Relaxed structures: Sn2GeSiO8

In Sn2GeSiO8, every O atom was replaced by S, Se or Te. Each began in the structure of Sn2GeSiO8, and the atoms and the lattice relaxed within its symmetry.

Sn2GeSiO8 (Cmm2), relaxed in PBE (SIESTA):
{"group": "Cmm2", "cell": {"a": 6.514, "b": 6.531, "c": 6.127}, "sites": [["Ge", "2b", 0, 0.5, 0.7383], ["O", "4d", 0.1805, 0, 0.2798], ["O", "4d", 0.1926, 0, 0.7214], ["O", "4e", 0, 0.2907, 0.515], ["O", "4e", 0, 0.3151, 0.9838], ["Si", "2a", 0, 0, 0.5068], ["Sn", "2a", 0, 0, 0.9942], ["Sn", "2b", 0, 0.5, 0.2608]]}

Sn2GeSiSe8 (Cmm2), unstable to distortion according to a learned potential, relaxed in PBE (SIESTA):
{"group": "Cmm2", "cell": {"a": 8.98, "b": 9.09, "c": 7.912}, "sites": [["Ge", "2b", 0, 0.5, 0.256], ["Se", "4d", 0.191, 0.5, 0.0085], ["Se", "4d", 0.2096, 0.5, 0.4901], ["Se", "4e", 0, 0.1855, 0.7281], ["Se", "4e", 0, 0.191, 0.2739], ["Si", "2a", 0, 0, 0.4981], ["Sn", "2a", 0, 0, 0.0041], ["Sn", "2b", 0, 0.5, 0.7407]]}
